WRhCu4 (F-43m)

This crystal was built from TiRhCu4 (F-43m) by replacing Ti by W.

Method
The geometry is from r2SCAN (our DFT code, 500 eV cutoff) under symmetry constraints. Values from the hybrid HSE06 (our DFT code) follow a separate relaxation.

Computing times, on virtual CPUs of a shared AMD EPYC server
Method | k-points | One run
r2SCAN (our DFT code) | 10×10×10 | 54 s on 1 CPU
SCAN (GPAW) | 10×10×10 | not given
HSE06 (our DFT code) | 8×8×8 | 44 s on 6 CPUs
HISS (our DFT code) | 8×8×8 | 43 s on 6 CPUs
One run is the wall time to compute the 6-atom cell from scratch, at fixed geometry with those k-points, plus any analysis of its bands, orbitals and charges, which differs between methods.

The plasma energy is the unscreened one, from the bands' slopes on the Fermi surface, which was sampled on a fine grid of its own, and not on the k-mesh. It is not the plasmon's energy, which is shifted by transitions between bands. Among metals that have been measured, Drude fits to optical data mostly come within 10% of such values for simple and noble metals. They are up to about 40% lower for transition metals and their compounds, and lower still for strongly correlated ones. Spin-orbit coupling can matter with W: in tests on metals with 5d elements, it lowered the plasma energy by 5% typically and 17% at most. The resistivity is only the part that phonons cause in a perfect, ordered crystal, by the Boltzmann equation with harmonic phonons and no thermal expansion. In tests, half of 74 compounds measured 1.1 to 2 times r2SCAN's value, or 1.2 to 2.1 times PBEsol's, in part from their defects. A quarter measured more, carbides often several times as much, and a few about a third less than was computed. Spin-orbit coupling is left out, and can matter with W: in tests with Ta, W, Re, Ir and Pt, leaving it out put the resistivity 4 to 36% low. With a mean free path under about 3 nm a real metal's resistivity begins to saturate. That is left out, and may be why PBEsol puts titanium's and vanadium's about 25% high. Vanadium's is 60% high in r2SCAN, which makes its coupling too strong. HSE06 tends to make a metal's bands too wide and its moments too large, so a GGA is often nearer to measurement.

Properties
Method | Formation energy (eV/atom) | Volume per atom (Å³) | Resistivity from phonons at 300 K (mean over directions), in μΩ cm | Drude plasma energy (mean over directions), in eV
r2SCAN | 0.136 | 12.27 | 73.1 | 3.69
HSE06 | 0.216 | 12.37 | n/a | n/a

It has no band gap in r2SCAN. It has none in HSE06 or HISS either.

Stability
At 0 K, r2SCAN finds no imaginary vibration in a supercell of 384 atoms. In r2SCAN it is unstable against its elements.

Structure
The crystal is cubic (F-43m). Its primitive cell in JSON:
{"lattice_angstrom": [[0.0, 3.3265, 3.3265], [3.3265, 0.0, 3.3265], [3.3265, 3.3265, 0.0]], "species": ["W", "Cu", "Cu", "Cu", "Cu", "Rh"], "fractional": [[0.0, 0.0, 0.0], [0.3751, 0.8748, 0.3751], [0.3751, 0.3751, 0.8748], [0.3751, 0.3751, 0.3751], [0.8748, 0.3751, 0.3751], [0.75, 0.75, 0.75]]}